Relaxed structures: Sr2SnO4

Biaxial strain was applied to Sr2SnO4 in the (110) plane. Positive strain is tensile. The atoms and the rest of the lattice relaxed, so that the only stress is the imposed one.

Sr2SnO4 (I4/mmm), -1.6% biaxial strain in the (110) plane, relaxed in r2SCAN (VASP):
{"group": "Fmmm", "cell": {"a": 5.654, "b": 5.819, "c": 12.454}, "sites": [["O", "8e", 0.25, 0.25, 0], ["O", "8i", 0, 0, 0.1643], ["Sn", "4a", 0, 0, 0], ["Sr", "8i", 0, 0, 0.3542]]}

Sr2SnO4 (I4/mmm), -1.6% biaxial strain in the (110) plane, relaxed in PBEsol (VASP):
{"group": "Fmmm", "cell": {"a": 5.655, "b": 5.825, "c": 12.355}, "sites": [["O", "8e", 0.25, 0.25, 0], ["O", "8i", 0, 0, 0.1654], ["Sn", "4a", 0, 0, 0], ["Sr", "8i", 0, 0, 0.3547]]}

Sr2SnO4 (I4/mmm), -0.8% biaxial strain in the (110) plane, relaxed in r2SCAN (VASP):
{"group": "Fmmm", "cell": {"a": 5.7, "b": 5.782, "c": 12.555}, "sites": [["O", "8e", 0.25, 0.25, 0], ["O", "8i", 0, 0, 0.1638], ["Sn", "4a", 0, 0, 0], ["Sr", "8i", 0, 0, 0.3539]]}

Sr2SnO4 (I4/mmm), -0.8% biaxial strain in the (110) plane, relaxed in PBEsol (VASP):
{"group": "Fmmm", "cell": {"a": 5.701, "b": 5.785, "c": 12.455}, "sites": [["O", "8e", 0.25, 0.25, 0], ["O", "8i", 0, 0, 0.1649], ["Sn", "4a", 0, 0, 0], ["Sr", "8i", 0, 0, 0.3543]]}

Sr2SnO4 (I4/mmm), +0.8% biaxial strain in the (110) plane, relaxed in r2SCAN (VASP):
{"group": "Fmmm", "cell": {"a": 5.71, "b": 5.792, "c": 12.758}, "sites": [["O", "8e", 0.25, 0.25, 0], ["O", "8i", 0, 0, 0.1627], ["Sn", "4a", 0, 0, 0], ["Sr", "8i", 0, 0, 0.3535]]}

Sr2SnO4 (I4/mmm), +0.8% biaxial strain in the (110) plane, relaxed in PBEsol (VASP):
{"group": "Fmmm", "cell": {"a": 5.709, "b": 5.793, "c": 12.656}, "sites": [["O", "8e", 0.25, 0.25, 0], ["O", "8i", 0, 0, 0.1639], ["Sn", "4a", 0, 0, 0], ["Sr", "8i", 0, 0, 0.3537]]}

Sr2SnO4 (I4/mmm), +1.6% biaxial strain in the (110) plane, relaxed in r2SCAN (VASP):
{"group": "Fmmm", "cell": {"a": 5.676, "b": 5.838, "c": 12.859}, "sites": [["O", "8e", 0.25, 0.25, 0], ["O", "8i", 0, 0, 0.1622], ["Sn", "4a", 0, 0, 0], ["Sr", "8i", 0, 0, 0.3533]]}

Sr2SnO4 (I4/mmm), +1.6% biaxial strain in the (110) plane, relaxed in PBEsol (VASP):
{"group": "Fmmm", "cell": {"a": 5.673, "b": 5.839, "c": 12.756}, "sites": [["O", "8e", 0.25, 0.25, 0], ["O", "8i", 0, 0, 0.1634], ["Sn", "4a", 0, 0, 0], ["Sr", "8i", 0, 0, 0.3535]]}

Sr2SnO4 (I4/mmm), +1.6% biaxial strain in the (110) plane, other dimensions held, relaxed in r2SCAN (VASP):
{"group": "Fmmm", "cell": {"a": 5.746, "b": 5.838, "c": 12.859}, "sites": [["O", "8e", 0.25, 0.25, 0], ["O", "8i", 0, 0, 0.1621], ["Sn", "4a", 0, 0, 0], ["Sr", "8i", 0, 0, 0.3536]]}

Sr2SnO4 (I4/mmm), +1.6% biaxial strain in the (110) plane, other dimensions held, relaxed in PBEsol (VASP):
{"group": "Fmmm", "cell": {"a": 5.747, "b": 5.839, "c": 12.756}, "sites": [["O", "8e", 0.25, 0.25, 0], ["O", "8i", 0, 0, 0.1632], ["Sn", "4a", 0, 0, 0], ["Sr", "8i", 0, 0, 0.3539]]}
